Relaxed structures: BaGe2

In BaGe2, one Ba atom in 16 (9-fold site) was replaced by K, Sr or La. All runs used one cell of 48 atoms, in which the atoms and the lattice relaxed.

BaGe2 (Pnma), relaxed in r2SCAN:
{"group": "Pnma", "cell": {"a": 9.173, "b": 6.849, "c": 11.699}, "sites": [["Ba", "4c", 0.014, 0.75, 0.1919], ["Ba", "4c", 0.1548, 0.25, 0.4059], ["Ge", "4c", 0.0779, 0.25, 0.0905], ["Ge", "4c", 0.1949, 0.75, 0.4608], ["Ge", "8d", 0.1932, 0.5648, 0.6482]]}

BaGe2 (Pnma), relaxed in PBEsol:
{"group": "Pnma", "cell": {"a": 8.98, "b": 6.741, "c": 11.443}, "sites": [["Ba", "4c", 0.0169, 0.75, 0.1891], ["Ba", "4c", 0.1581, 0.25, 0.407], ["Ge", "4c", 0.0755, 0.25, 0.0944], ["Ge", "4c", 0.1907, 0.75, 0.4584], ["Ge", "8d", 0.1884, 0.5613, 0.6508]]}

BaGe2 (Pnma), relaxed in r2SCAN+D3(BJ):
{"group": "Pnma", "cell": {"a": 9.077, "b": 6.807, "c": 11.632}, "sites": [["Ba", "4c", 0.0146, 0.75, 0.1922], ["Ba", "4c", 0.1569, 0.25, 0.4059], ["Ge", "4c", 0.0762, 0.25, 0.0909], ["Ge", "4c", 0.1948, 0.75, 0.4602], ["Ge", "8d", 0.1926, 0.5641, 0.6482]]}

K substituting for Ba (9-fold site) in BaGe2 (Pnma), 1 in 16, relaxed in r2SCAN:
48
Lattice="-9.1159 6.8692 0.0039 9.1159 6.8692 -0.0039 0.005 6.8692 -11.7098" pbc="T T T"
Ge -6.34 12.033 -11.252
Ge 2.776 12.009 -11.256
Ge -0.679 8.586 -10.597
Ba 3.121 8.586 -10.611
Ge -0.68 15.456 -10.619
Ba 3.124 15.456 -10.618
Ge -2.787 9.858 -9.956
Ge -2.784 14.18 -9.984
Ge 6.329 14.184 -9.96
Ge -2.784 16.731 -9.984
Ba -0.12 12.014 -9.452
Ba -0.12 18.897 -9.452
Ba -4.674 12.018 -8.106
Ba 4.441 12.024 -8.11
Ge 1.782 7.315 -7.599
Ge 1.782 9.858 -7.599
Ge 1.749 14.185 -7.592
Ge 1.749 16.727 -7.592
Ba -1.426 8.586 -6.956
Ge -5.258 8.586 -6.944
Ge 3.894 8.586 -6.942
Ba -1.485 15.456 -6.91
Ge -1.756 5.171 -6.309
Ge -1.756 12.002 -6.309
Ge 1.799 8.586 -5.415
Ge 1.772 15.456 -5.409
Ge -3.845 11.994 -4.783
Ge 5.271 12.048 -4.787
Ba 1.453 5.163 -4.743
Ba 1.453 12.009 -4.743
Ge -1.755 3.903 -4.126
Ge -1.734 6.453 -4.132
Ge -1.734 10.72 -4.132
Ge -1.755 13.27 -4.126
Ba -4.436 8.586 -3.609
K 4.689 8.586 -3.57
Ba 0.087 1.717 -2.254
Ba 0.143 8.586 -2.26
Ge 2.782 3.871 -1.73
Ge -6.334 6.433 -1.726
Ge 2.774 6.418 -1.732
Ge 2.774 10.755 -1.732
Ba -3.147 5.119 -1.144
Ge 0.675 5.132 -1.071
Ba 5.969 5.184 -1.148
Ge 0.675 12.041 -1.071
Ge -2.777 8.586 -0.455
Ge 6.338 8.586 -0.429

K substituting for Ba (9-fold site) in BaGe2 (Pnma), 1 in 16, relaxed in PBEsol:
48
Lattice="-8.93 6.7585 0.0006 8.93 6.7585 -0.0006 0.0007 6.7585 -11.4524" pbc="T T T"
Ge -6.174 11.835 -10.978
Ge 2.756 11.82 -10.979
Ba 3.032 8.448 -10.392
Ba 3.032 15.207 -10.395
Ge -0.647 8.448 -10.325
Ge -0.65 15.207 -10.338
Ge -2.778 9.723 -9.716
Ge -2.779 13.929 -9.733
Ge 6.152 13.931 -9.717
Ge -2.779 16.484 -9.733
Ba -0.145 11.821 -9.284
Ba -0.145 18.592 -9.284
Ba -4.61 11.823 -7.895
Ba 4.32 11.831 -7.896
Ge 1.685 7.175 -7.459
Ge 1.685 9.721 -7.459
Ge 1.658 13.933 -7.451
Ge 1.658 16.48 -7.451
Ge -5.137 8.448 -6.839
Ba -1.435 8.448 -6.791
Ge 3.821 8.448 -6.826
Ba -1.478 15.207 -6.745
Ge -1.687 5.084 -6.202
Ge -1.687 11.812 -6.202
Ge 1.712 8.448 -5.261
Ge 1.697 15.207 -5.256
Ba 1.445 5.077 -4.655
Ba 1.445 11.819 -4.655
Ge -3.786 11.791 -4.639
Ge 5.144 11.863 -4.64
Ge -1.671 3.82 -4.005
Ge -1.652 6.374 -4.01
Ge -1.652 10.522 -4.01
Ge -1.671 13.077 -4.005
Ba -4.325 8.448 -3.566
K 4.621 8.448 -3.532
Ba 0.114 1.69 -2.17
Ba 0.165 8.448 -2.17
Ge 2.774 3.786 -1.719
Ge 2.772 6.341 -1.724
Ge -6.156 6.351 -1.718
Ge 2.772 10.555 -1.724
Ba -3.051 5.047 -1.094
Ge 0.646 5.056 -1.096
Ba -3.051 11.85 -1.094
Ge 0.646 11.84 -1.096
Ge -2.759 8.448 -0.475
Ge 6.171 8.448 -0.454

K substituting for Ba (9-fold site) in BaGe2 (Pnma), 1 in 16, relaxed in r2SCAN+D3(BJ):
48
Lattice="-9.0252 6.8273 0.0032 9.0252 6.8273 -0.0032 0.004 6.8273 -11.6334" pbc="T T T"
Ge 2.756 11.939 -11.178
Ge -6.269 11.956 -11.175
Ba 3.074 15.362 -10.552
Ge -0.663 8.534 -10.527
Ba 3.072 8.534 -10.544
Ge -0.662 15.362 -10.547
Ge -2.767 9.803 -9.892
Ge -2.764 14.09 -9.917
Ge 6.258 14.093 -9.895
Ge -2.764 16.633 -9.917
Ba -0.125 11.941 -9.391
Ba -0.125 18.782 -9.391
Ba -4.635 11.945 -8.053
Ba 4.39 11.95 -8.056
Ge 1.755 7.266 -7.548
Ge 1.755 9.802 -7.548
Ge 1.724 14.093 -7.544
Ge 1.724 16.63 -7.544
Ge -5.193 8.534 -6.905
Ba -1.431 8.534 -6.906
Ge 3.864 8.534 -6.892
Ba -1.487 15.362 -6.867
Ge -1.735 5.137 -6.274
Ge -1.735 11.931 -6.274
Ge 1.776 8.534 -5.368
Ge 1.748 15.362 -5.367
Ba 1.455 5.131 -4.715
Ge -3.824 11.925 -4.745
Ba 1.455 11.937 -4.715
Ge 5.201 11.97 -4.749
Ge -1.735 3.869 -4.097
Ge -1.714 6.414 -4.101
Ge -1.714 10.655 -4.101
Ge -1.735 13.199 -4.097
Ba -4.387 8.534 -3.585
K 4.649 8.534 -3.546
Ba 0.093 1.707 -2.24
Ba 0.148 8.534 -2.247
Ge 2.763 3.843 -1.721
Ge -6.262 6.398 -1.718
Ge 2.761 6.385 -1.727
Ge 2.761 10.684 -1.727
Ba -3.093 5.091 -1.131
Ge 0.66 5.106 -1.071
Ba -3.093 11.978 -1.131
Ge 0.66 11.963 -1.071
Ge -2.756 8.534 -0.459
Ge 6.265 8.534 -0.436

Sr substituting for Ba (9-fold site) in BaGe2 (Pnma), 1 in 16, relaxed in r2SCAN:
48
Lattice="-9.1296 6.8325 0.0033 9.1296 6.8325 -0.0033 0.0042 6.8325 -11.6817" pbc="T T T"
Ge -6.328 11.938 -11.235
Ge 2.802 11.976 -11.238
Ge -0.693 8.541 -10.641
Ba -5.969 15.373 -10.575
Ge -0.698 15.373 -10.629
Ba 3.147 15.373 -10.591
Ge -2.791 9.807 -9.965
Ge -2.793 14.104 -9.952
Ge 6.339 14.106 -9.968
Ge -2.793 16.642 -9.952
Ba -0.112 11.953 -9.435
Ba -0.112 18.794 -9.435
Ba -4.691 11.947 -8.095
Ba 4.439 11.967 -8.098
Ge 1.761 14.107 -7.576
Ge 1.761 16.639 -7.576
Ge 1.804 7.275 -7.526
Ge 1.804 9.806 -7.526
Ge -5.267 8.541 -6.904
Ba -1.404 8.541 -6.932
Ba -1.441 15.373 -6.937
Ge 3.903 8.541 -6.828
Ge -1.8 5.111 -6.293
Ge -1.8 11.971 -6.293
Ge 1.783 15.373 -5.388
Ge 1.814 8.541 -5.328
Ge 5.233 11.926 -4.793
Ge -3.896 11.988 -4.79
Ba 1.404 5.116 -4.738
Ba 1.404 11.965 -4.738
Ge -1.807 3.812 -4.116
Ge -1.797 6.356 -4.094
Ge -1.797 10.726 -4.094
Ge -1.807 13.269 -4.116
Ba -4.439 8.541 -3.596
Sr 4.675 8.541 -3.573
Ba 0.132 1.708 -2.258
Ba 0.124 8.541 -2.252
Ge 2.838 6.404 -1.757
Ge 2.838 10.677 -1.757
Ge 2.802 3.866 -1.738
Ge -6.327 6.383 -1.734
Ba -3.137 5.119 -1.104
Ge 0.719 5.165 -1.073
Ge 0.719 11.916 -1.073
Ba -3.137 11.962 -1.104
Ge -2.787 8.541 -0.46
Ge 6.347 8.541 -0.48

Sr substituting for Ba (9-fold site) in BaGe2 (Pnma), 1 in 16, relaxed in PBEsol:
48
Lattice="-8.9449 6.7236 0.0052 8.9449 6.7236 -0.0052 0.0067 6.7236 -11.4276" pbc="T T T"
Ge -6.161 11.75 -10.961
Ge 2.784 11.782 -10.966
Ge -0.659 8.404 -10.361
Ba 3.076 8.404 -10.356
Ge -0.655 15.128 -10.352
Ba 3.056 15.128 -10.375
Ge -2.78 9.675 -9.72
Ge -2.772 13.855 -9.707
Ge 6.165 13.857 -9.725
Ge -2.772 16.401 -9.707
Ba -0.132 11.757 -9.262
Ba -0.132 18.499 -9.262
Ba -4.619 11.758 -7.885
Ba 4.326 11.775 -7.891
Ge 1.724 7.136 -7.393
Ge 1.724 9.673 -7.393
Ge 1.685 13.858 -7.442
Ge 1.685 16.398 -7.442
Ge -5.136 8.404 -6.801
Ba -1.401 8.404 -6.769
Ba -1.434 15.128 -6.776
Ge 3.847 8.404 -6.722
Ge -1.728 5.03 -6.186
Ge -1.728 11.779 -6.186
Ge 1.745 8.404 -5.186
Ge 1.714 15.128 -5.245
Ba 1.401 5.034 -4.649
Ge 5.105 11.726 -4.643
Ge -3.84 11.806 -4.637
Ba 1.401 11.775 -4.649
Ge -1.723 3.725 -4
Ge -1.719 6.276 -3.976
Ge -1.719 10.533 -3.976
Ge -1.723 13.084 -4
Ba -4.322 8.404 -3.553
Sr 4.608 8.404 -3.516
Ba 0.158 1.681 -2.172
Ba 0.144 8.404 -2.172
Ge 2.791 3.778 -1.729
Ge -6.154 6.308 -1.724
Ge 2.818 6.325 -1.748
Ge 2.818 10.484 -1.748
Ba -3.046 5.038 -1.067
Ge 0.682 5.076 -1.093
Ge 0.682 11.733 -1.093
Ba -3.046 11.771 -1.067
Ge -2.764 8.404 -0.478
Ge 6.184 8.404 -0.5

Sr substituting for Ba (9-fold site) in BaGe2 (Pnma), 1 in 16, relaxed in r2SCAN+D3(BJ):
48
Lattice="-9.0401 6.7931 0.0039 9.0401 6.7931 -0.0039 0.005 6.7931 -11.6073" pbc="T T T"
Ge -6.258 11.87 -11.157
Ge 2.782 11.906 -11.161
Ge -0.675 8.491 -10.569
Ge -0.678 15.284 -10.557
Ba 3.111 8.491 -10.511
Ba 3.096 15.284 -10.526
Ge -2.772 9.755 -9.9
Ge -2.771 14.019 -9.887
Ge 6.268 14.021 -9.904
Ge -2.771 16.55 -9.887
Ba -0.116 11.881 -9.374
Ba -0.116 18.687 -9.374
Ba -4.651 11.879 -8.044
Ba 4.389 11.897 -8.048
Ge 1.779 7.229 -7.48
Ge 1.779 9.754 -7.48
Ge 1.738 14.021 -7.531
Ge 1.738 16.548 -7.531
Ge -5.202 8.491 -6.865
Ba -1.41 8.491 -6.886
Ba -1.444 15.284 -6.892
Ge 3.877 8.491 -6.787
Ge -1.776 5.08 -6.26
Ge -1.776 11.902 -6.26
Ge 1.793 8.491 -5.287
Ge 1.76 15.284 -5.348
Ge -3.871 11.921 -4.754
Ge 5.169 11.855 -4.758
Ba 1.408 5.086 -4.71
Ba 1.408 11.896 -4.71
Ge -1.783 3.784 -4.088
Ge -1.772 6.322 -4.066
Ge -1.772 10.661 -4.066
Ge -1.783 13.199 -4.088
Ba -4.388 8.491 -3.572
Sr 4.638 8.491 -3.545
Ba 0.138 1.698 -2.244
Ba 0.129 8.491 -2.24
Ge 2.783 3.839 -1.729
Ge -6.257 6.351 -1.725
Ge 2.818 6.372 -1.749
Ge 2.818 10.611 -1.749
Ba -3.085 5.09 -1.095
Ge 0.701 5.135 -1.072
Ge 0.701 11.848 -1.072
Ba -3.085 11.892 -1.095
Ge -2.766 8.491 -0.463
Ge 6.277 8.491 -0.486

La substituting for Ba (9-fold site) in BaGe2 (Pnma), 1 in 16, relaxed in r2SCAN:
48
Lattice="-9.0808 6.8159 -0.0012 9.0808 6.8159 0.0012 -0.0015 6.8159 -11.6521" pbc="T T T"
Ge -6.275 11.882 -11.222
Ge 2.806 11.973 -11.22
Ge -0.687 8.52 -10.672
Ge -0.692 15.336 -10.614
Ba 3.108 15.336 -10.572
Ba -5.936 15.336 -10.546
Ge -2.775 9.785 -9.965
Ge 6.306 14.07 -9.964
Ge -2.778 14.066 -9.919
Ge -2.778 16.606 -9.919
Ba -0.102 11.916 -9.399
Ba -0.102 18.755 -9.399
Ba -4.671 11.899 -8.102
Ba 4.41 11.956 -8.101
Ge 1.753 14.071 -7.56
Ge 1.753 16.6 -7.56
Ge 1.823 7.25 -7.459
Ge 1.823 9.789 -7.459
Ge -5.231 8.52 -6.882
Ba -1.395 8.52 -6.919
Ba -1.434 15.336 -6.937
Ge 3.913 8.52 -6.742
Ge -1.824 5.067 -6.277
Ge -1.824 11.973 -6.277
Ge 1.763 15.336 -5.372
Ge 1.838 8.52 -5.241
Ge 5.148 11.836 -4.772
Ge -3.933 12.019 -4.773
Ba 1.37 5.086 -4.712
Ba 1.37 11.954 -4.712
Ge -1.839 6.306 -4.075
Ge 7.239 10.559 -4.098
Ge -1.839 10.734 -4.075
Ge -1.842 13.296 -4.099
Ba -4.435 8.52 -3.571
La 4.635 8.52 -3.514
Ba 0.134 1.704 -2.281
Ba 0.1 8.52 -2.276
Ge 2.88 6.421 -1.787
Ge 2.88 10.619 -1.787
Ge 2.799 3.867 -1.74
Ge -6.282 6.357 -1.741
Ba -3.09 5.116 -1.088
Ge 0.734 5.207 -1.09
Ge 0.734 11.832 -1.09
Ba -3.09 11.924 -1.088
Ge -2.786 8.52 -0.456
Ge 6.283 8.52 -0.525

La substituting for Ba (9-fold site) in BaGe2 (Pnma), 1 in 16, relaxed in PBEsol:
48
Lattice="-8.9098 6.7048 -0.003 8.9098 6.7048 0.003 -0.0039 6.7048 -11.3849" pbc="T T T"
Ge -6.12 11.691 -10.939
Ge 2.79 11.776 -10.936
Ge -0.669 8.381 -10.364
Ba 3.069 8.381 -10.301
Ge -0.656 15.086 -10.324
Ba 3.019 15.086 -10.343
Ge -2.785 9.652 -9.71
Ge -2.764 13.81 -9.663
Ge 6.125 13.815 -9.707
Ge -2.764 16.362 -9.663
Ba -0.126 11.715 -9.219
Ba -0.126 18.457 -9.219
Ba -4.609 11.712 -7.871
Ba 4.301 11.755 -7.868
Ge 1.675 13.816 -7.418
Ge 1.675 16.356 -7.418
Ge 1.735 7.11 -7.326
Ge 1.735 9.652 -7.326
Ge -5.111 8.381 -6.786
Ba -1.429 15.086 -6.769
Ba -1.393 8.381 -6.747
Ge 3.856 8.381 -6.644
Ge -1.754 4.986 -6.165
Ge -1.754 11.776 -6.165
Ge 1.698 15.086 -5.222
Ge 1.775 8.381 -5.102
Ba 1.358 5 -4.618
Ge 5.027 11.63 -4.595
Ge -3.883 11.837 -4.598
Ba 1.358 11.762 -4.618
Ge -1.76 6.228 -3.956
Ge 7.15 10.356 -3.98
Ge -1.761 10.534 -3.956
Ge -1.76 13.111 -3.983
Ba -4.329 8.381 -3.53
La 4.575 8.381 -3.468
Ba 0.164 1.676 -2.18
Ba 0.118 8.381 -2.188
Ge 2.865 6.338 -1.78
Ge 2.865 10.424 -1.78
Ge 2.796 3.77 -1.729
Ge -6.114 6.287 -1.732
Ba -3.007 5.033 -1.052
Ge 0.704 5.108 -1.105
Ba -3.007 11.729 -1.052
Ge 0.704 11.654 -1.105
Ge -2.767 8.381 -0.476
Ge 6.128 8.381 -0.542

La substituting for Ba (9-fold site) in BaGe2 (Pnma), 1 in 16, relaxed in r2SCAN+D3(BJ):
48
Lattice="-8.9992 6.7753 -0.0012 8.9992 6.7753 0.0012 -0.0016 6.7753 -11.5749" pbc="T T T"
Ge -6.212 11.814 -11.139
Ge 2.787 11.899 -11.138
Ge -0.674 8.469 -10.595
Ba 3.098 8.469 -10.473
Ge -0.675 15.245 -10.54
Ba 3.061 15.245 -10.503
Ge -2.761 9.732 -9.898
Ge -2.759 13.978 -9.851
Ge 6.238 13.982 -9.896
Ge -2.759 16.511 -9.851
Ba -0.108 11.842 -9.335
Ba -0.108 18.647 -9.335
Ba -4.635 11.831 -8.047
Ba 4.365 11.883 -8.046
Ge 1.732 13.983 -7.512
Ge 1.732 16.506 -7.512
Ge 1.796 7.203 -7.415
Ge 1.796 9.735 -7.415
Ba -1.4 8.469 -6.872
Ba -1.432 15.245 -6.893
Ge -5.172 8.469 -6.842
Ge 3.886 8.469 -6.708
Ge -1.799 5.039 -6.244
Ge -1.799 11.9 -6.244
Ge 1.74 15.245 -5.33
Ge 1.815 8.469 -5.203
Ba 1.373 5.055 -4.683
Ge 5.093 11.767 -4.733
Ge -3.907 11.947 -4.735
Ba 1.373 11.883 -4.683
Ge 7.183 10.493 -4.07
Ge -1.816 13.221 -4.071
Ge -1.813 6.273 -4.047
Ge -1.813 10.666 -4.047
Ba -4.388 8.469 -3.549
La 4.602 8.469 -3.491
Ba 0.141 1.694 -2.264
Ba 0.104 8.469 -2.261
Ge 2.859 6.385 -1.776
Ge 2.859 10.553 -1.776
Ge 2.782 3.838 -1.73
Ge -6.217 6.325 -1.731
Ba -3.044 5.087 -1.078
Ge 0.717 5.172 -1.085
Ge 0.717 11.767 -1.085
Ba -3.044 11.852 -1.078
Ge -2.769 8.469 -0.46
Ge 6.218 8.469 -0.53
